Relaxed structures: BeCdSi2P4

Hydrostatic pressure was applied to BeCdSi2P4. The atoms and the lattice relaxed at each pressure.

BeCdSi2P4 (I-4), at 4 GPa, relaxed in PBE (VASP):
{"group": "I-4", "cell": {"a": 5.316, "c": 10.382}, "sites": [["Be", "2d", 0, 0.5, 0.75], ["Cd", "2b", 0, 0, 0.5], ["P", "8g", 0.2233, 0.2357, 0.8633], ["Si", "2a", 0, 0, 0], ["Si", "2c", 0, 0.5, 0.25]]}

BeCdSi2P4 (I-4), at 4 GPa, relaxed in PBEsol (GPAW):
{"group": "I-4", "cell": {"a": 5.274, "c": 10.315}, "sites": [["Be", "2d", 0, 0.5, 0.75], ["Cd", "2b", 0, 0, 0.5], ["P", "8g", 0.2244, 0.2378, 0.8638], ["Si", "2a", 0, 0, 0], ["Si", "2c", 0, 0.5, 0.25]]}

BeCdSi2P4 (I-4), at 8 GPa, relaxed in PBE (VASP):
{"group": "I-4", "cell": {"a": 5.249, "c": 10.26}, "sites": [["Be", "2d", 0, 0.5, 0.75], ["Cd", "2b", 0, 0, 0.5], ["P", "8g", 0.2222, 0.237, 0.8628], ["Si", "2a", 0, 0, 0], ["Si", "2c", 0, 0.5, 0.25]]}

BeCdSi2P4 (I-4), at 8 GPa, relaxed in PBEsol (GPAW):
{"group": "I-4", "cell": {"a": 5.212, "c": 10.2}, "sites": [["Be", "2d", 0, 0.5, 0.75], ["Cd", "2b", 0, 0, 0.5], ["P", "8g", 0.2234, 0.239, 0.8633], ["Si", "2a", 0, 0, 0], ["Si", "2c", 0, 0.5, 0.25]]}

BeCdSi2P4 (I-4), at 12 GPa, relaxed in PBE (VASP):
{"group": "I-4", "cell": {"a": 5.191, "c": 10.155}, "sites": [["Be", "2d", 0, 0.5, 0.75], ["Cd", "2b", 0, 0, 0.5], ["P", "8g", 0.2213, 0.238, 0.8624], ["Si", "2a", 0, 0, 0], ["Si", "2c", 0, 0.5, 0.25]]}

BeCdSi2P4 (I-4), at 12 GPa, relaxed in PBEsol (GPAW):
{"group": "I-4", "cell": {"a": 5.157, "c": 10.099}, "sites": [["Be", "2d", 0, 0.5, 0.75], ["Cd", "2b", 0, 0, 0.5], ["P", "8g", 0.2225, 0.24, 0.8629], ["Si", "2a", 0, 0, 0], ["Si", "2c", 0, 0.5, 0.25]]}

BeCdSi2P4 (I-4), at 16 GPa, relaxed in PBE (VASP):
{"group": "I-4", "cell": {"a": 5.139, "c": 10.061}, "sites": [["Be", "2d", 0, 0.5, 0.75], ["Cd", "2b", 0, 0, 0.5], ["P", "8g", 0.2205, 0.239, 0.862], ["Si", "2a", 0, 0, 0], ["Si", "2c", 0, 0.5, 0.25]]}

BeCdSi2P4 (I-4), at 16 GPa, relaxed in PBEsol (GPAW):
{"group": "I-4", "cell": {"a": 5.109, "c": 10.009}, "sites": [["Be", "2d", 0, 0.5, 0.75], ["Cd", "2b", 0, 0, 0.5], ["P", "8g", 0.2217, 0.2409, 0.8625], ["Si", "2a", 0, 0, 0], ["Si", "2c", 0, 0.5, 0.25]]}

BeCdSi2P4 (I-4), at 16 GPa, relaxed in r2SCAN (VASP):
{"group": "I-4", "cell": {"a": 5.132, "c": 10.03}, "sites": [["Be", "2d", 0, 0.5, 0.75], ["Cd", "2b", 0, 0, 0.5], ["P", "8g", 0.2219, 0.2375, 0.8626], ["Si", "2a", 0, 0, 0], ["Si", "2c", 0, 0.5, 0.25]]}
